Crystal record: AgGaSi (F-43m)

The starting structure is that of Mg2Si (Fm-3m), with Mg replaced by equal parts of Ag and Ga in one ordered arrangement.

Method
We optimised the atoms and lattice with plane-wave PBE in GPAW, keeping the symmetry. For comparison we relaxed it with the machine-learned potential PET-OMat-S, r2SCAN (VASP) and RPBE (VASP).

Computing times, on virtual CPUs of a shared server
Method | k-points | One run
PBE (GPAW) | 11×11×11 | 70 s on 2 CPUs
RPBE (VASP) | 11×11×11 | not given
r2SCAN (VASP) | 11×11×11 | not given
PET-OMat-S | n/a | under 1 s on 1 CPU
One run is the wall time to compute the 3-atom cell from scratch, at fixed geometry with those k-points, plus any analysis of its bands, orbitals and charges, which differs between methods.

The density of states is a broadened average over interpolated bands, and can be 20% or more from the value at the Fermi level itself. The Fermi velocity is from interpolated bands, which at times puts it 10 to 20% too low.

Structure
The crystal is cubic (F-43m). Its primitive cell in JSON:
{"lattice_angstrom": [[0.0, 3.0623, 3.0623], [3.0623, 0.0, 3.0623], [3.0623, 3.0623, 0.0]], "species": ["Si", "Ga", "Ag"], "fractional": [[0.0, 0.0, 0.0], [0.75, 0.75, 0.75], [0.25, 0.25, 0.25]]}

Stability
At 0 K, PBE finds almost no stiffness against one strain, though RPBE finds no imaginary vibration at the zone centre. In PBE it is unstable against its elements.

Properties
Property | PBE | PET-OMat-S | r2SCAN | RPBE
Formation energy (eV/atom) | 0.168 | 0.183 | n/a | 0.172
Volume per atom (Å³) | 19.15 | 19.02 | 18.39 | 19.64
Density of states at E_F (states/eV per atom) | 0.29 | n/a | 0.25 | 0.30
Highest phonon at Γ (cm⁻¹) | 213 | 206 | n/a | 197
Mean Fermi velocity (10⁵ m/s) | 9.3 | n/a | 9.4 | 9.1

It has no band gap in PBE.